Relaxed structures from a DFT study of Mn on Zn's site in ZnInGaO4 (R3m)

They can include metastable forms and reference structures, such as a clean host or a free molecule. Learned potentials proposed many of the starting structures, and made any amorphous part.

A periodic cell (Ga25In25MnO100Zn24, charge +2, atomic moments summing to 2.9 μB), relaxed in r2SCAN:
175
Lattice="-8.2766 -4.7785 8.5883 0 9.557 8.5883 -8.2766 4.7785 -8.5883" pbc="T T T"
Mn -8.309 4.802 -8.427
O -8.301 4.797 -6.339
Ga -9.951 3.789 -6.004
Ga -6.621 3.821 -6.003
Ga -8.259 6.729 -6.005
O -9.884 3.843 -4.108
O -6.672 3.852 -4.107
O -8.27 6.641 -4.108
In -13.231 1.915 -3.05
In -9.924 1.903 -3.015
In -6.626 1.907 -3.014
In -3.314 1.914 -3.041
In -11.578 4.781 -3.013
In -4.964 4.786 -3.014
In -9.929 7.638 -3.014
In -6.61 7.644 -3.016
In -8.273 10.502 -3.05
In -8.275 4.779 -2.933
O -11.576 2.869 -1.978
O -8.274 2.853 -1.953
O -4.971 2.871 -1.98
O -6.608 5.74 -1.953
O -8.271 8.591 -1.978
O -9.937 5.738 -1.95
Zn -13.202 0.033 -0.021
Zn -14.821 2.932 -0.031
Zn -11.559 2.877 -0.002
Zn -8.269 2.853 0.023
Zn -4.967 2.868 -0.005
Zn -9.931 5.734 0.027
Zn -6.604 5.736 0.023
Zn -8.27 8.571 -0.002
Zn -9.945 11.371 -0.03
Zn -6.629 11.413 -0.021
O -3.288 1.9 0.546
O -13.234 1.917 0.553
O -9.931 1.896 0.561
O -6.605 1.895 0.557
O -11.595 4.779 0.56
O -8.268 4.774 0.554
O -4.943 4.774 0.558
O -9.936 7.652 0.56
O -6.606 7.652 0.561
O -8.275 10.499 0.554
O -3.277 -0.031 2.425
O -1.614 2.857 2.427
Ga -11.586 -0.964 2.531
Ga -8.277 -0.959 2.534
Ga -4.969 -0.971 2.527
O -13.277 -0.02 2.45
O -9.938 -0.008 2.512
O -6.614 -0.01 2.513
Ga -13.238 1.912 2.525
Ga -9.928 1.907 2.529
Ga -6.612 1.907 2.526
Ga -3.296 1.903 2.52
O -14.905 2.871 2.473
O -11.588 2.862 2.506
O -8.269 2.861 2.501
O -4.945 2.855 2.5
Ga -14.895 4.797 2.532
Ga -11.585 4.777 2.53
Ga -8.27 4.775 2.529
Ga -4.957 4.774 2.526
Ga -1.643 4.792 2.527
O -13.239 5.736 2.518
O -9.928 5.732 2.502
O -6.612 5.732 2.502
O -3.299 5.735 2.514
Ga -13.241 7.646 2.535
Ga -9.929 7.645 2.531
Ga -6.615 7.645 2.53
Ga -3.307 7.649 2.534
O -11.586 8.599 2.518
O -8.271 8.604 2.507
O -4.961 8.611 2.513
Ga -11.6 10.502 2.532
Ga -8.274 10.508 2.526
Ga -4.957 10.516 2.531
O -9.937 11.474 2.474
O -6.621 11.506 2.454
O -11.607 -0.946 4.478
O -8.277 -0.948 4.487
O -4.935 -0.944 4.47
O -13.255 1.898 4.466
O -9.932 1.916 4.477
O -6.609 1.916 4.471
O -3.277 1.892 4.455
O -1.649 4.749 4.471
O -14.896 4.765 4.481
O -11.583 4.773 4.478
O -8.273 4.777 4.477
O -4.962 4.767 4.471
O -13.236 7.642 4.491
O -9.925 7.645 4.478
O -6.624 7.644 4.477
O -3.316 7.644 4.488
O -11.574 10.519 4.481
O -8.271 10.53 4.467
O -4.982 10.526 4.479
In -9.93 0.015 5.545
In -6.615 0.017 5.536
In -8.27 2.87 5.547
In -4.961 2.865 5.543
In -13.229 5.727 5.549
In -9.926 5.731 5.549
In -6.62 5.728 5.547
In -3.32 5.722 5.536
In -11.574 8.594 5.549
In -4.977 8.593 5.546
In -8.278 -2.835 5.588
In -11.582 2.87 5.552
In -14.876 8.589 5.576
In -8.276 8.596 5.552
In -1.682 8.588 5.588
O -9.936 -1.901 6.622
O -6.602 -1.898 6.604
O -11.582 0.961 6.616
O -8.27 0.96 6.609
O -4.958 0.959 6.61
O -13.236 3.824 6.619
O -9.926 3.822 6.616
O -6.615 3.82 6.612
O -3.309 3.815 6.61
O -14.9 6.69 6.618
O -11.583 6.688 6.615
O -8.273 6.686 6.616
O -4.965 6.683 6.61
O -1.656 6.669 6.605
O -13.244 9.559 6.619
O -9.929 9.551 6.619
O -6.622 9.551 6.617
O -3.319 9.557 6.624
Zn -9.96 -1.863 8.575
Zn -11.577 0.974 8.587
Zn -8.267 0.996 8.572
Zn -4.958 0.975 8.583
Zn -13.227 3.829 8.59
Zn -9.922 3.831 8.583
Zn -6.625 3.826 8.576
Zn -3.321 3.81 8.583
Zn -11.564 6.677 8.578
Zn -8.278 6.679 8.583
Zn -4.994 6.662 8.572
Zn -9.929 9.541 8.59
Zn -6.629 9.54 8.587
Zn -3.361 9.56 8.577
O -8.203 -2.927 9.05
O -9.906 0.017 9.149
O -4.963 8.572 9.148
O -1.553 8.567 9.051
O -15.03 8.67 9.054
O -6.626 0.023 9.153
O -11.575 2.878 9.158
O -8.273 2.884 9.169
O -4.976 2.875 9.158
O -9.927 5.733 9.169
O -6.633 5.725 9.169
O -3.33 5.73 9.153
O -13.241 5.758 9.151
O -11.608 8.59 9.15
O -8.279 8.588 9.157
O -8.27 0.982 11.14
Ga -8.274 2.886 11.138
O -9.928 3.826 11.132
O -6.62 3.823 11.141
Ga -9.919 5.728 11.14
Ga -6.635 5.725 11.138
O -11.569 6.681 11.133
O -8.276 6.686 11.132
O -4.984 6.673 11.139
O -8.28 2.917 13.131
O -9.895 5.714 13.13
O -6.664 5.714 13.13
O -8.307 4.802 15.496

A periodic cell (Ga9In9MnO36Zn8, charge +3, net moment 2 μB), relaxed in HSE06:
63
Lattice="-4.966 -8.6013 0 4.966 -8.6013 0 -1.6553 -4.7785 8.5883" pbc="T T T"
Zn -3.225 -5.706 0.013
Zn -1.637 -2.957 0.013
Mn -0.001 -17.202 0.067
O -0.012 -15.53 0.362
O -3.512 -9.44 0.379
O 3.511 -9.426 0.358
O -1.67 -12.409 0.559
O 1.644 -12.418 0.566
O -0.02 -9.552 0.56
O -1.63 -6.691 0.571
O 1.635 -6.679 0.556
O 0.013 -3.846 0.571
O -0.001 -17.203 2.298
O -1.586 -14.368 2.392
O 1.599 -14.369 2.406
O -3.319 -11.405 2.449
O 3.312 -11.402 2.405
O 1.718 -8.646 2.392
Ga -1.647 -12.421 2.52
Ga 1.653 -12.423 2.536
O 0.012 -11.475 2.548
Ga 0.002 -9.565 2.52
O -1.715 -8.625 2.45
Ga -1.659 -6.691 2.537
Ga 1.674 -6.701 2.507
Ga -0.001 -3.819 2.537
O 0.004 -5.736 2.559
Ga -0.001 -15.299 2.679
Ga -3.319 -9.553 2.685
Ga 3.317 -9.553 2.681
O -3.262 -15.32 4.436
O -1.689 -12.451 4.45
O -1.608 -18.137 4.537
O 0.005 -15.344 4.536
O 1.733 -12.468 4.501
O -5.018 -12.413 4.506
O -3.366 -9.526 4.547
O 0.007 -9.515 4.451
O -1.691 -6.65 4.506
In -0.005 -11.465 5.477
In 0.041 -5.758 5.465
In -1.665 -14.337 5.564
In 1.635 -14.347 5.604
In -3.317 -11.476 5.568
In 3.311 -11.445 5.605
In -1.651 -8.591 5.568
In 1.652 -8.592 5.566
In -0.005 -17.199 5.706
O -1.682 -16.23 6.626
O -3.339 -13.394 6.585
O -0.006 -13.363 6.587
O -1.648 -10.516 6.569
O 1.638 -10.515 6.589
O -0.001 -7.612 6.586
O -4.972 -10.537 6.654
O -3.292 -7.627 6.654
O -1.655 -4.777 6.88
Zn -3.257 -13.327 8.537
Zn -0.09 -13.317 8.542
Zn -1.657 -10.513 8.541
Zn 1.555 -10.466 8.543
Zn -0.02 -7.719 8.538
Zn -1.667 -16.241 8.583

A periodic cell (Ga9In9MnO36Zn8, charge +2, net moment 3 μB), relaxed in HSE06:
63
Lattice="-4.966 -8.6013 0 4.966 -8.6013 0 -1.6553 -4.7785 8.5883" pbc="T T T"
Mn -0.039 -17.178 0.165
O 0.068 -15.369 0.46
O 3.42 -9.579 0.46
O -3.466 -9.474 0.469
O 1.668 -6.698 0.544
O -1.667 -12.398 0.555
O 1.64 -12.414 0.567
O -0.028 -9.56 0.555
O -1.63 -6.683 0.566
O 0.005 -3.852 0.566
O -0.028 -17.184 2.247
O -1.615 -14.341 2.423
O 1.683 -8.634 2.421
O 1.649 -14.339 2.472
Ga -1.652 -12.414 2.518
Ga 1.658 -12.425 2.546
O 3.312 -11.46 2.473
O -3.324 -11.433 2.471
Ga -0.007 -9.565 2.518
O -1.694 -8.609 2.469
Ga -1.647 -6.681 2.538
Ga 1.672 -6.7 2.508
O 0.014 -5.743 2.54
Ga -0.004 -3.836 2.538
Ga 0.013 -15.253 2.586
O 0.013 -11.476 2.553
Ga -3.315 -9.556 2.592
Ga 3.287 -9.587 2.586
O -3.283 -15.308 4.446
O -1.619 -18.145 4.476
O 0.006 -15.328 4.476
O 1.711 -12.456 4.522
O -5.012 -12.436 4.514
O -1.679 -12.439 4.457
O -3.362 -9.528 4.476
O 0.001 -9.529 4.456
O -1.669 -6.645 4.514
In -1.663 -14.338 5.542
In -3.318 -11.472 5.544
In -0.003 -11.467 5.505
In -1.656 -8.594 5.544
In 1.654 -8.592 5.541
In 0.023 -5.748 5.534
In -0.008 -17.197 5.616
In 1.641 -14.344 5.602
In 3.312 -11.451 5.602
O -1.669 -16.238 6.6
O -3.329 -13.386 6.596
O -0.013 -13.379 6.593
O -4.959 -10.515 6.613
O -1.658 -10.511 6.567
O 1.648 -10.499 6.592
O -3.305 -7.648 6.613
O -0.004 -7.627 6.595
O -1.692 -4.755 6.914
Zn -1.639 -10.525 8.546
Zn -1.66 -16.245 8.565
Zn -0.045 -13.371 8.563
Zn -3.292 -13.337 8.556
Zn -4.896 -10.477 8.578
Zn 1.623 -10.477 8.562
Zn -3.304 -7.726 8.578
Zn -0.03 -7.686 8.556

A periodic cell (Ga9In9MnO36Zn8, charge +1, net moment 4 μB), relaxed in HSE06:
63
Lattice="-4.966 -8.6013 0 4.966 -8.6013 0 -1.6553 -4.7785 8.5883" pbc="T T T"
Mn -0.002 -17.205 0.159
O -0.003 -15.267 0.516
O -3.285 -9.57 0.526
O 3.287 -9.566 0.513
O 1.648 -6.687 0.547
O -1.654 -12.414 0.564
O 1.644 -12.419 0.562
O -0.009 -9.563 0.565
O -1.651 -6.69 0.564
O 0.001 -3.827 0.564
O -0.001 -17.204 2.21
Ga 0 -15.25 2.526
O -1.654 -14.336 2.493
O 1.656 -14.332 2.496
Ga -1.652 -12.423 2.523
Ga 1.659 -12.426 2.539
O -3.32 -11.474 2.526
O 0.013 -11.475 2.545
O 3.309 -11.469 2.493
Ga -3.275 -9.577 2.527
Ga 0.001 -9.56 2.523
Ga 3.275 -9.577 2.528
O -1.655 -8.59 2.529
O 1.657 -8.603 2.494
Ga -1.651 -6.678 2.539
Ga 1.651 -6.687 2.518
O -0.001 -5.733 2.525
Ga -0.008 -3.831 2.54
O -1.616 -18.143 4.445
O 0.006 -15.335 4.443
O -3.355 -9.532 4.444
O -3.312 -15.291 4.468
O -5.011 -12.442 4.516
O -1.66 -12.428 4.469
O 1.7 -12.449 4.517
O 0.001 -9.552 4.47
O -1.662 -6.642 4.516
In -1.661 -14.341 5.517
In -3.317 -11.467 5.525
In -0.004 -11.466 5.524
In -1.66 -8.596 5.525
In 1.657 -8.594 5.52
In -0.005 -17.2 5.582
In 1.646 -14.343 5.586
In 3.312 -11.457 5.589
In 0.009 -5.739 5.583
O -1.663 -16.241 6.59
O -3.308 -13.373 6.589
O -0.014 -13.385 6.579
O -4.962 -10.51 6.601
O -1.67 -10.503 6.574
O 1.653 -10.498 6.582
O -3.311 -7.649 6.601
O -0.004 -7.65 6.59
O -1.66 -4.777 6.853
Zn -1.659 -16.245 8.566
Zn -3.283 -13.361 8.556
Zn -0.038 -13.368 8.557
Zn -4.939 -10.492 8.577
Zn -1.663 -10.508 8.556
Zn 1.627 -10.488 8.56
Zn -3.316 -7.681 8.577
Zn -0.002 -7.679 8.558

A periodic cell (Ga9In9MnO36Zn8, net moment 5 μB), relaxed in HSE06:
63
Lattice="-4.966 -8.6013 0 4.966 -8.6013 0 -1.6553 -4.7785 8.5883" pbc="T T T"
Mn 4.962 -8.601 0.01
O -0.005 -15.219 0.575
O -1.659 -12.425 0.562
O 1.652 -12.424 0.559
O -3.252 -9.591 0.572
O -0.002 -9.554 0.562
O 3.244 -9.59 0.574
O -1.66 -6.69 0.558
O 1.655 -6.691 0.554
O -0.003 -3.819 0.558
O 0.001 -17.204 2.446
Ga -0.001 -15.277 2.527
O -1.664 -14.333 2.532
O 1.663 -14.334 2.529
Ga -1.656 -12.424 2.527
Ga 1.654 -12.423 2.523
O -3.31 -11.476 2.527
O -0.001 -11.467 2.504
O 3.313 -11.476 2.528
Ga -3.298 -9.564 2.529
Ga 0 -9.555 2.527
Ga 3.297 -9.563 2.528
O -1.649 -8.598 2.528
O 1.649 -8.595 2.533
Ga -1.653 -6.691 2.526
Ga 1.654 -6.689 2.525
O 0.002 -5.735 2.506
Ga 0.002 -3.824 2.526
O -1.646 -18.149 4.472
O -3.313 -15.29 4.481
O -0.003 -15.305 4.471
O -4.961 -12.425 4.475
O -1.652 -12.421 4.481
O 1.644 -12.418 4.473
O -3.321 -9.551 4.474
O -0.001 -9.562 4.481
O -1.652 -6.694 4.475
In -1.659 -14.335 5.537
In 1.652 -14.335 5.52
In -3.313 -11.467 5.537
In -0.003 -11.466 5.547
In 3.309 -11.465 5.521
In -1.658 -8.599 5.537
In 1.653 -8.598 5.537
In 0 -5.734 5.536
In -0.003 -17.201 5.56
O -1.661 -16.243 6.602
O -3.313 -13.374 6.595
O -0.003 -13.381 6.59
O -4.971 -10.513 6.595
O -1.664 -10.507 6.599
O 1.656 -10.508 6.591
O -3.312 -7.639 6.595
O -0.005 -7.644 6.595
O -1.663 -4.773 6.561
Zn -1.661 -16.244 8.583
Zn -3.299 -13.378 8.568
Zn -0.018 -13.379 8.565
Zn -4.962 -10.502 8.57
Zn -1.659 -10.511 8.577
Zn 1.645 -10.499 8.565
Zn -3.319 -7.656 8.571
Zn 0.004 -7.658 8.569

A periodic cell (Ga9In9MnO36Zn8, charge +3, net moment 2 μB), relaxed in DD-RSH-CAM:
63
Lattice="-4.966 -8.6013 0 4.966 -8.6013 0 -1.6553 -4.7785 8.5883" pbc="T T T"
Zn -3.22 -5.707 0.008
Zn -1.634 -2.96 0.008
Mn -0.003 -17.201 0.077
O -0.012 -15.512 0.376
O -3.5 -9.447 0.387
O 3.495 -9.436 0.373
O -1.674 -12.414 0.566
O 1.651 -12.422 0.573
O -0.019 -9.546 0.566
O -1.631 -6.689 0.581
O 1.633 -6.678 0.566
O 0.01 -3.846 0.581
O 0 -17.204 2.294
O -1.587 -14.368 2.406
O 1.6 -14.369 2.42
O 3.312 -11.404 2.419
O 1.718 -8.644 2.407
Ga -1.646 -12.421 2.52
Ga 1.653 -12.423 2.537
O 0.013 -11.476 2.534
O -3.321 -11.406 2.459
Ga 0.002 -9.567 2.52
O -1.715 -8.623 2.46
Ga -1.66 -6.689 2.541
Ga 1.673 -6.7 2.51
Ga -0.003 -3.819 2.541
O 0.003 -5.736 2.557
Ga 0 -15.295 2.681
Ga -3.315 -9.555 2.689
Ga 3.314 -9.555 2.683
O -3.265 -15.318 4.437
O -1.683 -12.447 4.446
O 0.006 -9.521 4.446
O -1.608 -18.136 4.532
O 0.005 -15.345 4.531
O 1.73 -12.467 4.502
O -5.019 -12.419 4.509
O -3.365 -9.526 4.541
O -1.687 -6.646 4.509
In -0.006 -11.464 5.476
In 0.046 -5.76 5.464
In -1.664 -14.338 5.555
In 1.632 -14.349 5.598
In -3.316 -11.476 5.559
In 3.311 -11.442 5.599
In -1.651 -8.592 5.559
In 1.654 -8.592 5.557
In -0.005 -17.199 5.698
O -1.68 -16.232 6.618
O -3.332 -13.391 6.573
O -0.009 -13.364 6.575
O -4.969 -10.535 6.639
O -1.65 -10.515 6.562
O 1.638 -10.513 6.576
O -3.293 -7.631 6.639
O -0.001 -7.62 6.573
O -1.663 -4.773 6.89
Zn -3.252 -13.319 8.534
Zn -0.092 -13.311 8.539
Zn -1.659 -10.511 8.549
Zn 1.55 -10.468 8.54
Zn -0.024 -7.728 8.534
Zn -1.666 -16.241 8.586

A periodic cell (Ga9In9MnO36Zn8, charge +2, net moment 3 μB), relaxed in DD-RSH-CAM:
63
Lattice="-4.966 -8.6013 0 4.966 -8.6013 0 -1.6553 -4.7785 8.5883" pbc="T T T"
Mn -0.046 -17.175 0.179
O 0.071 -15.368 0.475
O 3.419 -9.582 0.474
O -3.464 -9.474 0.475
O -1.668 -12.399 0.564
O 1.643 -12.416 0.574
O -0.028 -9.559 0.564
O -1.63 -6.68 0.576
O 1.67 -6.699 0.554
O 0.003 -3.852 0.576
O -0.027 -17.185 2.249
O -1.614 -14.34 2.429
O 1.682 -8.635 2.427
O 1.649 -14.338 2.478
Ga -1.652 -12.412 2.52
Ga 1.659 -12.425 2.547
O 0.013 -11.476 2.546
O 3.311 -11.461 2.478
O -3.325 -11.428 2.469
Ga -0.008 -9.566 2.52
O -1.699 -8.609 2.467
Ga -1.648 -6.679 2.541
Ga 1.672 -6.7 2.512
O 0.014 -5.743 2.537
Ga -0.006 -3.835 2.541
Ga 0.015 -15.249 2.587
Ga -3.315 -9.555 2.606
Ga 3.284 -9.591 2.588
O -3.284 -15.307 4.446
O -1.62 -18.145 4.472
O 0.006 -15.329 4.472
O 1.709 -12.455 4.523
O -5.01 -12.438 4.516
O -1.679 -12.436 4.455
O -3.361 -9.529 4.477
O -0.002 -9.53 4.454
O -1.666 -6.645 4.515
In -1.662 -14.338 5.532
In -3.318 -11.471 5.541
In -0.003 -11.466 5.501
In -1.657 -8.594 5.54
In 1.654 -8.594 5.532
In 0.025 -5.748 5.529
In -0.009 -17.197 5.607
In 1.641 -14.344 5.594
In 3.312 -11.451 5.595
O -1.668 -16.238 6.588
O -3.325 -13.386 6.584
O -0.015 -13.382 6.581
O -4.961 -10.513 6.6
O -1.657 -10.511 6.559
O 1.649 -10.498 6.58
O -3.307 -7.648 6.6
O -0.002 -7.63 6.582
O -1.695 -4.754 6.923
Zn -1.66 -16.245 8.567
Zn -0.044 -13.371 8.565
Zn -3.28 -13.327 8.553
Zn -4.899 -10.48 8.579
Zn -1.637 -10.524 8.553
Zn 1.626 -10.479 8.564
Zn -3.304 -7.722 8.578
Zn -0.032 -7.7 8.552

A periodic cell (Ga9In9MnO36Zn8, charge +1, net moment 4 μB), relaxed in DD-RSH-CAM:
63
Lattice="-4.966 -8.6013 0 4.966 -8.6013 0 -1.6553 -4.7785 8.5883" pbc="T T T"
Mn 0 -17.207 0.16
O -0.001 -15.274 0.527
O -3.288 -9.568 0.536
O 3.294 -9.564 0.524
O -1.653 -12.415 0.575
O 1.645 -12.419 0.569
O -0.008 -9.563 0.576
O -1.652 -6.691 0.572
O 1.649 -6.688 0.558
O 0.002 -3.826 0.571
O -0.003 -17.203 2.208
Ga -0.001 -15.25 2.527
O -1.654 -14.336 2.495
O 1.655 -14.333 2.494
Ga -1.652 -12.423 2.525
Ga 1.659 -12.426 2.537
O -3.319 -11.472 2.526
O 0.012 -11.475 2.547
O 3.309 -11.468 2.49
Ga -3.277 -9.576 2.528
Ga 0.001 -9.56 2.526
Ga 3.273 -9.576 2.529
O -1.656 -8.592 2.531
O 1.657 -8.602 2.497
Ga -1.651 -6.68 2.54
Ga 1.65 -6.687 2.522
O -0.002 -5.732 2.529
Ga -0.007 -3.831 2.54
O -1.62 -18.147 4.442
O 0.008 -15.33 4.439
O -3.351 -9.535 4.442
O -3.313 -15.29 4.469
O -5.012 -12.44 4.512
O -1.66 -12.428 4.467
O 1.7 -12.449 4.51
O 0.002 -9.552 4.469
O -1.664 -6.643 4.512
In -1.659 -14.341 5.517
In -3.318 -11.467 5.525
In -0.001 -11.468 5.522
In -1.66 -8.595 5.525
In 1.659 -8.595 5.521
In -0.007 -17.199 5.571
In 1.646 -14.339 5.584
In 3.31 -11.457 5.587
In 0.005 -5.737 5.582
O -1.66 -16.242 6.579
O -3.309 -13.374 6.578
O -0.014 -13.384 6.57
O -4.964 -10.507 6.588
O -1.669 -10.505 6.563
O 1.652 -10.499 6.572
O -3.315 -7.649 6.587
O -0.003 -7.649 6.578
O -1.662 -4.775 6.85
Zn -1.659 -16.245 8.569
Zn -3.283 -13.364 8.558
Zn -0.035 -13.37 8.562
Zn -4.94 -10.493 8.58
Zn -1.661 -10.509 8.56
Zn 1.63 -10.489 8.565
Zn -3.316 -7.679 8.579
Zn 0 -7.678 8.561

A periodic cell (Ga9In9MnO36Zn8, net moment 5 μB), relaxed in DD-RSH-CAM:
63
Lattice="-4.966 -8.6013 0 4.966 -8.6013 0 -1.6553 -4.7785 8.5883" pbc="T T T"
Mn -0.004 -17.202 0.016
O -0.004 -15.213 0.586
O -1.657 -12.425 0.572
O 1.652 -12.423 0.568
O -3.247 -9.594 0.583
O -0.001 -9.555 0.572
O 3.24 -9.593 0.586
O -1.66 -6.691 0.567
O 1.656 -6.691 0.565
O -0.002 -3.818 0.566
O 0.002 -17.204 2.451
Ga -0.002 -15.277 2.53
O -1.664 -14.333 2.536
O 1.663 -14.334 2.53
Ga -1.657 -12.424 2.528
Ga 1.654 -12.423 2.523
O -3.311 -11.476 2.528
O -0.001 -11.467 2.504
O 3.313 -11.475 2.528
Ga -3.297 -9.565 2.531
Ga -0.001 -9.555 2.529
Ga 3.297 -9.562 2.53
O -1.649 -8.597 2.53
O 1.649 -8.595 2.536
Ga -1.653 -6.691 2.527
Ga 1.654 -6.689 2.529
O 0.002 -5.735 2.508
Ga 0.002 -3.824 2.526
O -1.647 -18.151 4.471
O -3.313 -15.29 4.482
O -0.002 -15.303 4.471
O -4.96 -12.423 4.471
O -1.652 -12.42 4.477
O 1.643 -12.417 4.467
O -3.32 -9.552 4.472
O -0.002 -9.563 4.477
O -1.653 -6.695 4.473
In -1.658 -14.33 5.535
In 1.654 -14.331 5.517
In -3.311 -11.468 5.533
In -0.004 -11.466 5.542
In 3.307 -11.469 5.518
In -1.656 -8.602 5.533
In 1.65 -8.601 5.535
In -0.003 -5.73 5.531
In -0.001 -17.202 5.555
O -1.662 -4.774 6.546
O -1.661 -16.243 6.587
O -3.315 -13.375 6.585
O -0.002 -13.38 6.58
O -4.971 -10.514 6.583
O -1.664 -10.508 6.589
O 1.655 -10.51 6.581
O -3.311 -7.639 6.582
O -0.006 -7.642 6.584
Zn 0.004 -19.101 8.573
Zn 1.645 -16.258 8.573
Zn -1.661 -16.244 8.584
Zn -3.297 -13.379 8.572
Zn -0.019 -13.38 8.569
Zn -1.659 -10.511 8.581
Zn 1.646 -10.497 8.57
Zn 0.007 -7.658 8.572
